Tetragonal V2RhCo from first principles

This crystal was derived from V2IrPt (P4/mmm) by replacing Ir by Rh, then replacing Pt by Co.

Method
The geometry is from r2SCAN (our DFT code, 500 eV cutoff) under symmetry constraints. Values from the hybrid HSE06 (our DFT code) and PBEsol (our DFT code) follow a separate relaxation.

Computing times, on virtual CPUs of a shared AMD EPYC server
Method | k-points | One run
r2SCAN (our DFT code) | 13×13×5 | 27 s on 1 CPU
r2SCAN (GPAW) | 13×13×5 | not given
PBEsol (our DFT code) | 13×13×5 | 27 s on 1 CPU
SCAN (VASP) | 13×13×5 | not given
SCAN+rVV10 (VASP) | 13×13×5 | not given
HSE06 (our DFT code) | 11×11×4 | 54 s on 2 CPUs
HISS (our DFT code) | 11×11×4 | 57 s on 2 CPUs
RPA@r2SCAN (VASP) | n/a | not given
One run is the wall time to compute the 4-atom cell from scratch, at fixed geometry with those k-points, plus any analysis of its bands, orbitals and charges, which differs between methods. The RPA's time for a cell covers about twenty starts of its program, on the primitive cell and several k-meshes, which count as one run.

The properties listed below are for a state with no moment on Co. HSE06 tends to make a metal's bands too wide and its moments too large, so a GGA is often nearer to measurement. The density of states is a broadened average over interpolated bands, and can be 20% or more from the value at the Fermi level itself.

Properties
Property | r2SCAN | HSE06 | PBEsol
Formation energy (eV/atom) | −0.199 | −0.105 | −0.255
Volume per atom (Å³) | 12.43 | 12.24 | 12.25
Bulk modulus (GPa) | n/a | n/a | 253
Density of states at E_F (states/eV per atom) | 1.10 | 0.81 | 1.15
Shear modulus (GPa) | n/a | n/a | 87
Debye temperature from elasticity (K) | n/a | n/a | 453

It has no band gap in r2SCAN. It has none in HSE06 or HISS either.

Stability
At 0 K, PBEsol finds no imaginary vibration at the zone centre, though the machine-learned potential PET-OMat-S finds it unstable, with imaginary vibration in a supercell of 64 atoms (down to 65i cm⁻¹). The RPA's numerical error is about 5 meV per atom in a crystal with a clear gap and 15 in one without, or at times three times that, so it doesn't resolve smaller differences. Its formation energies count from magnetic elements whose own energies can be 0.1 to 0.2 eV per atom off. In RPA@r2SCAN (VASP), at the r2SCAN geometry, this crystal's formation energy from the elements is −0.227 eV/atom.

Structure
The crystal is tetragonal (P4/mmm). Its primitive cell in POSCAR format:
V2RhCo
1.0
2.6491 0 0
0 2.6491 0
0 0 7.0829
V Rh Co
2 1 1
Direct
0 0 0.2644
0 0 0.7356
0.5 0.5 0
0.5 0.5 0.5